Relaxed structures from a DFT study of interstitial Fe in MgO (Fm-3m)

They can include metastable forms and reference structures, such as a clean host or a free molecule. Learned potentials proposed many of the starting structures, and made any amorphous part.

A periodic cell (FeMg39O39, charge +1, net moment 3 μB), relaxed in DD-RSH-CAM:
79
Lattice="-6.306 4.204 6.306 -6.306 -6.306 4.204 6.306 4.204 6.306" pbc="T T T"
Mg -2.026 -0.255 1.911
O -2.106 -2.173 2.079
O -0.021 -0.026 2.092
Fe -2.768 1.488 3.226
Mg -4.228 -4.214 4.184
O -4.23 -2.139 4.207
Mg -2.123 -2.135 4.216
O -2.145 -0.121 4.226
Mg -0.022 -0.012 4.199
O -4.356 2.053 4.236
Mg 2.121 2.085 4.208
Mg -4.337 -0.127 4.271
O 0.117 2.125 4.251
Mg -1.636 2.552 4.71
Mg -6.263 -4.203 6.276
O -4.211 -4.221 6.301
O -6.279 -2.086 6.307
Mg -4.198 -2.123 6.308
O -2.122 -2.11 6.316
Mg -6.33 -0.001 6.301
O -4.222 -0.01 6.311
Mg -2.126 -0.01 6.312
O -0.013 0 6.302
O -6.334 2.088 6.309
Mg -4.227 2.088 6.309
O 2.129 2.082 6.325
O -4.206 4.189 6.3
O -0.036 4.176 6.284
Mg 2.098 4.186 6.288
O 4.198 4.165 6.268
O -2.086 2.118 6.438
Mg 0.129 2.061 6.433
O -4.184 -2.096 8.406
Mg -2.11 -2.113 8.401
O -8.381 -1.997 8.449
Mg -6.192 -2 8.368
Mg -8.431 0.001 8.39
O -6.302 0.01 8.394
Mg -4.191 0.011 8.392
O -2.107 -0.012 8.401
Mg 0 -0.028 8.406
Mg -6.285 2.065 8.402
O -4.219 2.098 8.402
Mg -2.11 2.101 8.431
O 0.009 2.083 8.429
Mg 2.097 2.064 8.429
Mg -4.227 4.19 8.415
O -2.124 4.216 8.426
Mg -0.036 4.174 8.42
O 2.057 4.171 8.394
Mg -6.378 0.003 10.45
Mg -2.094 -0.005 10.436
O -8.439 0.015 10.516
O -4.252 -0.013 10.463
O 0.025 -0.026 10.466
O -6.32 2.088 10.505
Mg -4.214 2.115 10.478
O -2.119 2.113 10.47
Mg -0.029 2.061 10.507
O -4.222 4.188 10.508
Mg -2.121 4.183 10.494
O -0.043 4.171 10.511
O -2.12 6.287 10.505
Mg -0.054 6.288 10.511
Mg -8.457 -1.987 10.634
Mg -4.495 0.063 12.399
O -1.925 0.14 12.364
Mg -8.441 0.011 12.63
O -6.397 -0.012 12.572
Mg -6.361 2.124 12.606
O -4.23 2.062 12.595
Mg -2.088 2.12 12.577
Mg -4.211 4.17 12.602
O -2.12 4.177 12.591
Mg -2.11 6.24 12.562
O -6.322 2.085 14.694
Mg -4.219 2.07 14.699
O -4.214 4.177 14.693
Mg -6.294 2.089 16.778

A periodic cell (FeMg39O39, net moment 2 μB), relaxed in DD-RSH-CAM:
79
Lattice="-6.306 4.204 6.306 -6.306 -6.306 4.204 6.306 4.204 6.306" pbc="T T T"
Mg -2.048 -0.082 2.048
O -2.108 -2.133 2.106
O 0.037 -0.039 2.094
Fe -3.22 1.791 3.197
Mg -4.206 -4.226 4.175
O -4.209 -2.129 4.217
Mg -2.11 -2.106 4.204
O -2.053 -0.057 4.234
Mg 0.01 -0.014 4.191
O 0.137 2.107 4.242
Mg 2.137 2.085 4.207
Mg -4.288 -0.103 4.281
O -4.477 1.991 4.463
Mg -1.688 2.335 4.577
Mg -6.247 -4.236 6.275
O -4.19 -4.216 6.293
O -6.295 -2.127 6.311
Mg -4.199 -2.129 6.315
O -2.12 -2.104 6.313
Mg -6.338 -0.021 6.308
O -4.207 -0.043 6.339
Mg -2.109 -0.001 6.306
O -0.011 0.024 6.309
O 2.131 2.071 6.318
O -4.191 4.188 6.309
O 0.021 4.196 6.318
Mg 2.12 4.182 6.31
O 4.205 4.163 6.27
O -6.371 2.082 6.352
Mg -4.236 2.082 6.372
O -2.049 2.115 6.417
Mg 0.112 2.086 6.417
O -4.182 -2.116 8.407
Mg -2.106 -2.113 8.406
Mg -6.218 -2.045 8.396
Mg -8.426 -0.014 8.385
O -6.302 0.007 8.379
Mg -4.189 -0.008 8.38
O -2.091 -0.016 8.4
Mg 0.021 -0.029 8.408
Mg -6.316 2.086 8.397
O -4.195 2.1 8.391
Mg -2.076 2.088 8.428
O 0.02 2.076 8.436
Mg 2.119 2.078 8.429
O 2.079 4.121 8.374
Mg -4.198 4.204 8.392
O -2.1 4.2 8.418
Mg 0.011 4.189 8.422
O -8.278 -2.018 8.513
Mg -6.417 -0.013 10.397
O -4.244 0 10.377
Mg -4.205 2.174 10.415
O -8.438 0.011 10.508
Mg -2.079 -0.035 10.457
O 0.041 -0.028 10.466
O -6.319 2.078 10.482
O -2.114 2.073 10.496
Mg -0.016 2.059 10.519
O -0.045 4.149 10.515
O -4.196 4.212 10.472
Mg -2.107 4.17 10.512
O -2.113 6.284 10.509
Mg -0.084 6.281 10.533
Mg -8.409 -2.052 10.581
Mg -4.597 0.273 12.192
O -1.891 -0.11 12.41
O -4.326 2.203 12.471
Mg -8.434 0.001 12.611
O -6.425 0.007 12.559
Mg -2.121 2.015 12.627
Mg -6.39 2.177 12.604
Mg -4.204 4.192 12.594
O -2.117 4.16 12.606
Mg -2.111 6.275 12.616
Mg 0.007 8.383 12.596
Mg -4.203 2.017 14.703
O -6.321 2.086 14.695
O -4.194 4.166 14.696

A periodic cell (FeMg39O39, charge -2, net moment 2 μB), relaxed in DD-RSH-CAM:
79
Lattice="-6.306 4.204 6.306 -6.306 -6.306 4.204 6.306 4.204 6.306" pbc="T T T"
Mg -2.047 -0.055 2.045
O -2.118 -2.138 2.091
O 0.073 -0.064 2.102
Fe -3.133 1.737 3.17
Mg -4.199 -4.242 4.141
O -4.223 -2.134 4.221
Mg -2.134 -2.109 4.188
O -2.099 -0.11 4.217
Mg -0.037 0.008 4.192
Mg 2.13 2.089 4.218
Mg -4.267 -0.057 4.257
O 0.132 2.121 4.271
O -4.555 1.877 4.516
Mg -1.736 2.503 4.563
O 4.191 4.131 6.234
Mg -6.223 -4.247 6.289
O -4.19 -4.213 6.298
O -6.277 -2.138 6.315
Mg -4.199 -2.122 6.303
O -2.134 -2.1 6.323
Mg -6.344 -0.027 6.301
Mg -2.124 0.03 6.277
O -0.062 0.056 6.308
O 2.123 2.072 6.316
O -4.184 4.179 6.322
O -4.196 -0.067 6.366
O -6.401 2.09 6.369
Mg -4.223 2.077 6.361
O -2.038 2.134 6.434
Mg 0.093 2.099 6.407
O 0.077 4.201 6.386
Mg 2.126 4.205 6.358
O -4.176 -2.112 8.416
Mg -2.112 -2.115 8.402
Mg -6.18 -2.014 8.411
Mg -8.428 -0.008 8.369
O -6.253 0.045 8.373
Mg -4.185 0.005 8.389
O -2.093 -0.018 8.398
Mg 0.046 -0.043 8.391
Mg -6.327 2.09 8.39
O -4.182 2.105 8.39
Mg -2.066 2.09 8.43
O 0.018 2.074 8.435
Mg 2.115 2.077 8.431
O 2.098 4.088 8.411
Mg -4.193 4.201 8.397
O -2.098 4.207 8.434
Mg 0.044 4.201 8.443
O -8.096 -1.868 8.706
Mg -6.406 -0.006 10.416
O -4.266 0.011 10.39
Mg -2.084 -0.047 10.429
O 0.087 -0.035 10.415
O -6.379 2.082 10.435
Mg -4.241 2.18 10.404
O -4.197 4.24 10.447
Mg -0.017 2.045 10.522
O -2.123 2.057 10.481
Mg -2.119 4.145 10.534
O -0.08 4.113 10.516
O -2.123 6.282 10.504
Mg -0.095 6.271 10.53
Mg -8.395 -2.014 10.627
O -8.452 0.049 10.559
O -1.762 -0.224 12.275
Mg -4.557 0.351 12.27
O -4.502 2.31 12.332
Mg -8.439 0.011 12.623
O -6.437 0.011 12.558
Mg -6.428 2.188 12.576
Mg -4.203 4.192 12.595
O -2.119 4.186 12.601
Mg -2.12 6.275 12.616
Mg 0.014 8.384 12.587
Mg -2.159 1.797 12.654
Mg -4.165 1.805 14.634
O -6.338 2.077 14.685
O -4.186 4.199 14.679

A periodic cell (FeMg39O39, charge -2, net moment 2 μB), relaxed in DD-RSH-CAM:
79
Lattice="-6.306 4.204 6.306 -6.306 -6.306 4.204 6.306 4.204 6.306" pbc="T T T"
Mg -2.055 -0.081 2.03
O -2.114 -2.133 2.09
O 0.042 -0.053 2.089
Fe -3.111 1.766 3.211
Mg -4.207 -4.233 4.16
O -4.227 -2.136 4.215
Mg -2.122 -2.112 4.204
O -2.078 -0.121 4.228
Mg -0.03 0.004 4.19
Mg 2.123 2.082 4.212
Mg -4.284 -0.089 4.251
O 0.129 2.116 4.259
O -4.519 1.898 4.435
Mg -1.7 2.535 4.598
O 4.197 4.138 6.24
Mg -6.259 -4.243 6.285
O -4.204 -4.218 6.3
O -6.293 -2.133 6.315
Mg -4.202 -2.127 6.305
O -2.124 -2.106 6.327
O -4.204 -0.053 6.337
Mg -6.343 -0.026 6.302
Mg -2.114 0.015 6.28
O -0.029 0.026 6.306
O -6.376 2.084 6.346
Mg -4.223 2.075 6.335
O 2.123 2.07 6.317
O -4.191 4.18 6.306
Mg 2.117 4.188 6.326
O -2.046 2.121 6.431
Mg 0.097 2.085 6.41
O 0.052 4.206 6.361
O -4.175 -2.108 8.41
Mg -2.108 -2.115 8.399
Mg -6.18 -1.999 8.407
Mg -8.425 0.019 8.38
O -6.255 0.048 8.378
Mg -4.18 0.009 8.378
O -2.091 -0.018 8.395
Mg 0.035 -0.042 8.393
Mg -6.31 2.092 8.389
O -4.189 2.104 8.385
Mg -2.079 2.088 8.427
O 0.012 2.072 8.436
Mg 2.108 2.076 8.428
O 2.082 4.121 8.394
Mg -4.206 4.199 8.394
O -2.105 4.204 8.435
Mg 0.016 4.187 8.432
O -8.141 -1.864 8.659
Mg -6.398 0.003 10.416
O -4.242 0.006 10.395
Mg -2.077 -0.046 10.429
O 0.057 -0.038 10.439
Mg -4.231 2.163 10.421
Mg -0.026 2.05 10.521
O -6.34 2.083 10.461
O -2.128 2.059 10.492
O -0.074 4.119 10.516
O -4.205 4.215 10.465
Mg -2.119 4.15 10.526
O -2.124 6.279 10.505
Mg -0.095 6.268 10.532
Mg -8.405 -2 10.626
O -8.441 0.05 10.554
O -1.859 -0.194 12.318
Mg -4.554 0.253 12.264
O -4.398 2.226 12.418
Mg -8.441 0.011 12.627
O -6.425 0.008 12.573
Mg -6.394 2.169 12.589
Mg -4.209 4.181 12.592
O -2.122 4.168 12.604
Mg -2.118 6.274 12.605
Mg 0.011 8.379 12.579
Mg -2.15 1.917 12.658
Mg -4.165 1.925 14.657
O -6.322 2.073 14.685
O -4.193 4.176 14.686

A periodic cell (FeMg39O39, charge -1, net moment 3 μB), relaxed in HSE06:
79
Lattice="-6.306 4.204 6.306 -6.306 -6.306 4.204 6.306 4.204 6.306" pbc="T T T"
O -2.061 -2.164 2.118
Mg -1.959 -0.134 2.083
O 0.066 -0.053 2.115
Mg -4.195 -4.23 4.188
O -4.193 -2.157 4.25
Mg -2.102 -2.128 4.219
Mg 0.028 -0.002 4.218
Mg 2.128 2.103 4.235
Mg -4.232 -0.128 4.33
O -2.028 -0.069 4.272
Mg -1.948 2.115 4.343
O 0.065 2.095 4.25
O -4.251 2.103 4.481
O -8.105 -4.209 6.273
Mg -6.2 -4.216 6.303
O -4.18 -4.212 6.32
O -6.262 -2.097 6.31
Mg -4.196 -2.124 6.338
O -2.142 -2.085 6.333
Mg -6.326 -0.014 6.311
Mg -2.11 0.017 6.337
O -0.017 0.041 6.329
O -6.324 2.091 6.341
O 2.126 2.077 6.306
Mg -6.279 4.191 6.298
O -4.192 4.219 6.333
Mg -2.111 4.191 6.331
O -0.005 4.199 6.305
O 4.226 4.179 6.317
O -4.201 -0.035 6.355
Mg -4.206 2.103 6.385
O -2.06 2.104 6.362
Mg 0.043 2.11 6.358
Mg 2.116 4.216 6.369
O -8.387 -2.125 8.42
Mg -6.275 -2.121 8.395
O -4.189 -2.129 8.427
Mg -2.104 -2.115 8.443
Mg -8.432 -0.041 8.369
O -6.334 -0.028 8.368
Mg -4.194 -0.028 8.374
O -2.093 -0.016 8.425
Mg 0.004 -0.009 8.434
Mg 2.116 2.008 8.43
Mg -6.285 2.063 8.404
O -4.179 2.115 8.385
Mg -2.059 2.088 8.425
O 0 2.067 8.434
O 2.081 3.927 8.404
Mg -4.178 4.217 8.393
O -2.093 4.191 8.419
Mg 0.046 4.216 8.426
Fe 2.792 5.649 9.081
O -4.274 0.048 10.313
Mg -6.441 -0.052 10.375
Mg -4.159 2.231 10.382
O -8.445 -0.018 10.48
O 0.044 -0.02 10.494
O -6.282 2.071 10.526
O -2.099 2.098 10.507
Mg -0.001 2.068 10.523
O -4.185 4.24 10.476
Mg -2.074 4.207 10.516
O 0.003 4.179 10.529
O -2.092 6.297 10.525
Mg 0.039 6.295 10.503
Mg -2.107 -0.022 10.56
Mg -4.741 0.537 12.078
O -6.506 0.055 12.549
O -4.283 2.309 12.532
Mg -8.45 -0.006 12.624
Mg -2.117 2.027 12.614
Mg -4.202 4.248 12.604
O -2.1 4.185 12.603
Mg -2.086 6.282 12.611
Mg -6.442 2.237 12.654
Mg -4.195 2.03 14.685
O -6.313 2.101 14.714
O -4.198 4.177 14.712

A periodic cell (FeMg39O39, charge -1, net moment 3 μB), relaxed in DD-RSH-CAM:
79
Lattice="-6.306 4.204 6.306 -6.306 -6.306 4.204 6.306 4.204 6.306" pbc="T T T"
Mg -2.025 -0.088 2.05
O -2.102 -2.14 2.099
O 0.07 -0.067 2.092
Mg -4.196 -4.237 4.16
O -4.209 -2.136 4.227
Mg -2.12 -2.106 4.2
O -2.079 -0.056 4.234
Mg -0.007 -0.002 4.189
Mg 2.13 2.094 4.212
Mg -4.263 -0.089 4.275
O 0.115 2.115 4.258
O -4.459 1.895 4.494
Mg -1.751 2.353 4.552
Mg -6.221 -4.248 6.273
O -4.19 -4.213 6.293
O -6.284 -2.136 6.315
Mg -4.199 -2.128 6.316
O -2.128 -2.096 6.324
Mg -6.336 -0.035 6.305
Mg -2.129 0.016 6.31
O -0.057 0.063 6.315
O 2.122 2.069 6.313
O 4.202 4.147 6.265
O -4.187 4.182 6.309
O 0.035 4.197 6.347
O -4.207 -0.068 6.366
O -6.374 2.079 6.353
Mg -4.237 2.07 6.372
O -2.056 2.123 6.42
Mg 0.091 2.102 6.415
Mg 2.117 4.197 6.354
Mg -2.096 4.258 6.39
Mg -6.216 -2.051 8.41
O -4.182 -2.122 8.42
Mg -2.106 -2.121 8.419
Mg -8.421 -0.017 8.384
O -6.29 0.011 8.38
Mg -4.193 -0.014 8.394
O -2.095 -0.022 8.41
Mg 0.029 -0.034 8.406
Mg -6.316 2.081 8.394
O -4.189 2.098 8.39
Mg -2.07 2.086 8.433
O 0.014 2.069 8.441
Mg 2.12 2.071 8.435
O 2.089 4.062 8.403
Mg -4.187 4.206 8.384
O -2.093 4.2 8.425
Mg 0.039 4.198 8.432
O -8.217 -1.975 8.591
Fe 3.106 5.971 9.399
Mg -6.41 -0.015 10.409
O -4.265 0.009 10.388
O 0.068 -0.031 10.444
Mg -4.221 2.211 10.395
O -4.194 4.249 10.441
O -8.438 0.02 10.525
Mg -2.086 -0.041 10.465
O -6.359 2.083 10.455
O -2.119 2.069 10.496
Mg -0.014 2.055 10.525
O -0.052 4.133 10.518
Mg -2.104 4.166 10.523
O -2.107 6.282 10.51
Mg -0.052 6.272 10.525
Mg -4.609 0.433 12.216
O -1.793 -0.204 12.364
O -4.459 2.338 12.365
Mg -8.435 0.003 12.619
O -6.437 0.014 12.557
Mg -6.425 2.222 12.599
Mg -4.209 4.224 12.59
O -2.113 4.167 12.608
Mg -2.111 6.275 12.612
Mg 0.018 8.382 12.588
Mg -2.144 1.924 12.653
Mg -4.158 1.927 14.655
O -6.32 2.08 14.693
O -4.188 4.182 14.691
